Relaxed structures from a DFT study of O on P's site in GaP (F-43m)

They can include metastable forms and reference structures, such as a clean host or a free molecule. Learned potentials proposed many of the starting structures, and made any amorphous part.

A periodic cell (Ga27OP26, charge +1), relaxed in DD-RSH-CAM:
54
Lattice="-8.178 0 8.178 0 8.178 8.178 -8.178 8.178 0" pbc="T T T"
Ga -2.774 5.498 2.746
Ga -0.259 2.994 2.984
P -6.805 6.862 4.004
P -4.104 4.086 4.083
P -9.575 9.518 4.123
Ga -5.451 5.452 5.449
Ga -8.14 8.166 5.441
Ga -5.436 10.861 5.446
Ga -2.772 2.754 5.498
Ga -0.024 5.498 5.499
P -9.503 6.784 6.782
P -4.086 6.814 6.81
P -12.276 9.491 6.825
P -6.808 9.532 6.814
P -9.539 12.266 6.832
P -6.796 4.009 6.859
Ga -10.856 8.148 8.144
Ga -8.14 5.441 8.162
Ga -2.728 5.454 8.178
Ga -5.447 8.168 8.172
Ga -8.169 10.893 8.179
Ga -2.723 10.863 8.16
Ga -16.122 8.273 8.277
Ga -13.73 10.669 8.276
O -14.753 9.288 9.3
P -9.584 4.123 9.503
P -12.279 6.825 9.481
P -6.81 6.811 9.534
P -9.535 9.527 9.526
P -4.089 9.532 9.533
P -12.314 12.185 9.523
P -6.803 12.259 9.527
P -9.458 15.041 9.529
Ga -13.73 8.271 10.668
Ga -5.439 5.441 10.865
Ga -8.168 8.181 10.892
Ga -2.717 8.165 10.866
Ga -10.895 10.893 10.892
Ga -5.455 10.893 10.893
Ga -8.17 13.616 10.893
P -12.315 9.524 12.183
P -12.239 14.962 12.227
P -9.535 6.825 12.259
P -6.801 9.527 12.26
P -9.524 12.246 12.25
P -14.959 12.301 12.309
Ga -10.901 8.172 13.624
Ga -8.167 10.892 13.621
Ga -10.88 13.609 13.602
Ga -13.599 16.325 13.583
P -9.461 9.523 15.04
P -12.236 12.234 14.958
P -14.936 15 15.004
Ga -13.601 13.579 16.325

A periodic cell (Ga27OP26, net moment 1 μB), relaxed in DD-RSH-CAM:
54
Lattice="-8.178 0 8.178 0 8.178 8.178 -8.178 8.178 0" pbc="T T T"
Ga -5.452 2.727 2.723
Ga -8.181 5.455 2.729
Ga -10.898 8.181 2.731
P -6.813 6.857 4.048
P -4.09 4.095 4.086
P -9.508 9.552 4.057
Ga -5.45 5.462 5.448
Ga -8.182 8.181 5.446
Ga -8.173 2.733 5.462
Ga -2.724 2.735 5.452
Ga -10.902 5.455 5.451
Ga -13.622 8.181 5.455
P -9.535 6.812 6.816
P -4.086 6.823 6.815
P -6.812 9.544 6.81
P -12.296 9.552 6.846
P -9.535 12.273 6.818
P -6.796 4.054 6.85
Ga -10.891 2.733 8.179
Ga -8.175 5.44 8.177
Ga -13.624 5.455 8.171
Ga -2.72 5.462 8.178
Ga -10.905 8.181 8.169
Ga -5.453 8.185 8.18
Ga -8.174 10.905 8.178
Ga -16.212 8.301 8.318
Ga -13.746 10.763 8.3
P -6.813 6.813 9.54
P -12.304 6.857 9.537
O -14.982 9.472 9.54
P -9.542 9.544 9.54
P -4.083 9.544 9.54
P -12.3 12.233 9.525
P -6.812 12.272 9.54
P -9.498 15.036 9.541
P -9.503 4.055 9.556
Ga -13.763 8.3 10.764
Ga -16.234 10.768 10.786
Ga -10.906 5.462 10.903
Ga -8.172 8.184 10.899
Ga -10.911 10.912 10.9
Ga -13.628 13.619 10.902
P -12.307 9.539 12.223
P -15.006 12.234 12.232
P -9.539 6.823 12.266
P -6.812 9.544 12.27
P -9.54 12.265 12.269
P -12.267 14.991 12.264
Ga -8.175 5.462 13.633
Ga -10.902 8.186 13.629
Ga -13.63 10.912 13.618
P -9.495 9.537 15.035
P -12.261 12.265 14.99
P -14.99 15.035 15.032

A periodic cell (Ga27OP26, charge -1), relaxed in DD-RSH-CAM:
54
Lattice="-8.178 0 8.178 0 8.178 8.178 -8.178 8.178 0" pbc="T T T"
Ga -5.447 2.736 2.728
Ga -8.185 5.469 2.732
Ga -10.887 8.187 2.738
P -6.804 6.859 4.05
P -4.085 4.103 4.091
P -9.502 9.575 4.05
Ga -5.464 5.463 5.448
Ga -8.19 8.186 5.433
Ga -8.169 2.739 5.48
Ga -10.901 5.455 5.451
Ga -13.617 8.186 5.466
Ga -10.901 10.9 5.453
P -9.532 6.813 6.819
P -4.08 6.82 6.811
P -6.815 9.547 6.807
P -9.538 12.281 6.813
P -6.774 4.052 6.858
P -12.302 9.573 6.851
Ga -10.874 2.739 8.183
Ga -8.174 5.424 8.178
Ga -13.622 5.467 8.167
Ga -10.917 8.186 8.162
Ga -5.449 8.184 8.175
Ga -8.178 10.913 8.174
Ga -10.895 13.64 8.193
Ga -16.195 8.307 8.337
Ga -13.78 10.721 8.339
P -6.813 6.814 9.539
P -12.301 6.859 9.546
O -14.979 9.438 9.541
P -9.544 9.547 9.539
P -4.081 9.547 9.541
P -12.31 12.233 9.504
P -6.813 12.278 9.541
P -9.502 15.041 9.532
P -9.495 4.052 9.578
Ga -13.777 8.306 10.748
Ga -16.193 10.721 10.747
Ga -10.907 5.463 10.889
Ga -8.177 8.183 10.904
Ga -10.928 10.919 10.895
Ga -13.631 13.605 10.902
P -12.307 9.528 12.223
P -15.029 12.231 12.223
P -9.544 6.821 12.272
P -6.812 9.548 12.271
P -9.539 12.259 12.268
P -12.27 14.991 12.262
Ga -10.902 8.203 13.629
Ga -13.635 10.918 13.601
Ga -16.338 13.641 13.633
P -9.495 9.525 15.036
P -12.263 12.261 14.99
P -15 15.039 15.03
